MnCoNi2 (R3m)

This crystal was built from FeCoNi2 (R3m; itself made from Fe by substitution) by replacing Fe by Mn.

The geometry is from PBEsol (VASP, 500 eV cutoff) under symmetry constraints. Values from the machine-learned potential MACE-MPA-0 follow a separate relaxation.

Computing times, on virtual CPUs of a shared server
Method | k-points | One run
PBEsol (VASP) | 11×11×11 | 2.1 min on 12 CPUs
MACE-MPA-0 | n/a | under 1 s on 1 CPU
One run is the wall time to compute the 8-atom cell from scratch, at fixed geometry with those k-points, plus any analysis of its bands, orbitals and charges, which differs between methods.

A machine-learned potential finds that this structure, once disturbed, distorts and gains at least 50 meV per atom. The density of states is a broadened average over interpolated bands, and can be 20% or more from the value at the Fermi level itself. The formation energy's elemental references include antiferromagnetic fcc Mn. The spins were started parallel, and another order may lie lower.

Method | Formation energy (eV/atom) | Spin moment per atom (μB) | Volume per atom (Å³) | Density of states at E_F (states/eV per atom)
PBEsol | 0.073 | 1.54 | 11.03 | 1.12
MACE-MPA-0 | 0.032 | n/a | 11.68 | n/a

It has no band gap in PBEsol, and the states at the Fermi level are mainly Ni d and Co d.

At 0 K, MACE-MPA-0 finds almost no stiffness against one strain. In PBEsol it is unstable against its elements.

data_MnCoNi2
_symmetry_space_group_name_H-M 'R3m'
_symmetry_Int_Tables_number 160
_cell_length_a 3.965
_cell_length_b 3.965
_cell_length_c 19.443
_cell_angle_alpha 90
_cell_angle_beta 90
_cell_angle_gamma 120
loop_
_atom_site_label
_atom_site_fract_x
_atom_site_fract_y
_atom_site_fract_z
Mn1 0 0 0.3793
Mn2 0 0 0.6233
Co1 0 0 0.5029
Co2 0 0 0.8695
Ni1 0 0 0.9983
Ni2 0 0 0.7475
Ni3 0 0 0.1273
Ni4 0 0 0.2519